Relaxed structures: CdSnO3

In CdSnO3, every Sn atom was replaced by Si, Ti or Ge. Each began in the structure of CdSnO3, and the atoms and the lattice relaxed within its symmetry.

CdSnO3 (Pnma), relaxed in r2SCAN (VASP):
{"group": "Pnma", "cell": {"a": 5.616, "b": 7.921, "c": 5.491}, "sites": [["Cd", "4c", 0.0462, 0.25, 0.4882], ["O", "4c", 0.0497, 0.75, 0.1119], ["O", "8d", 0.1982, 0.5599, 0.6948], ["Sn", "4a", 0, 0, 0]]}

CdSiO3 (Pnma), relaxed in r2SCAN (VASP):
{"group": "Pnma", "cell": {"a": 5.078, "b": 7.171, "c": 5.063}, "sites": [["Cd", "4c", 0.0188, 0.25, 0.4965], ["O", "4c", 0.0104, 0.75, 0.0634], ["O", "8d", 0.2217, 0.5326, 0.7194], ["Si", "4a", 0, 0, 0]]}

CdSiO3 (Pnma), relaxed in PBEsol (VASP):
{"group": "Pnma", "cell": {"a": 5.085, "b": 7.179, "c": 5.063}, "sites": [["Cd", "4c", 0.0213, 0.25, 0.4957], ["O", "4c", 0.0124, 0.75, 0.0684], ["O", "8d", 0.2201, 0.5353, 0.7175], ["Si", "4a", 0, 0, 0]]}

CdGeO3 (Pnma), relaxed in r2SCAN (VASP):
{"group": "Pnma", "cell": {"a": 5.29, "b": 7.465, "c": 5.24}, "sites": [["Cd", "4c", 0.0342, 0.25, 0.4923], ["Ge", "4a", 0, 0, 0], ["O", "4c", 0.025, 0.75, 0.0862], ["O", "8d", 0.2109, 0.5453, 0.7072]]}

CdGeO3 (Pnma), relaxed in PBEsol (VASP):
{"group": "Pnma", "cell": {"a": 5.295, "b": 7.477, "c": 5.241}, "sites": [["Cd", "4c", 0.0361, 0.25, 0.4913], ["Ge", "4a", 0, 0, 0], ["O", "4c", 0.0286, 0.75, 0.0908], ["O", "8d", 0.2101, 0.548, 0.7056]]}

CdGeO3 (Pnma), held on the lattice of CdSnO3, relaxed in r2SCAN (VASP):
{"group": "Pnma", "cell": {"a": 5.615, "b": 7.922, "c": 5.49}, "sites": [["Cd", "4c", 0.0334, 0.25, 0.4861], ["Ge", "4a", 0, 0, 0], ["O", "4c", 0.0392, 0.75, 0.0939], ["O", "8d", 0.23, 0.5529, 0.7061]]}

CdGeO3 (Pnma), held on the lattice of CdSnO3, relaxed in PBEsol (VASP):
{"group": "Pnma", "cell": {"a": 5.609, "b": 7.926, "c": 5.487}, "sites": [["Cd", "4c", 0.0348, 0.25, 0.485], ["Ge", "4a", 0, 0, 0], ["O", "4c", 0.0424, 0.75, 0.0983], ["O", "8d", 0.2281, 0.5557, 0.7066]]}
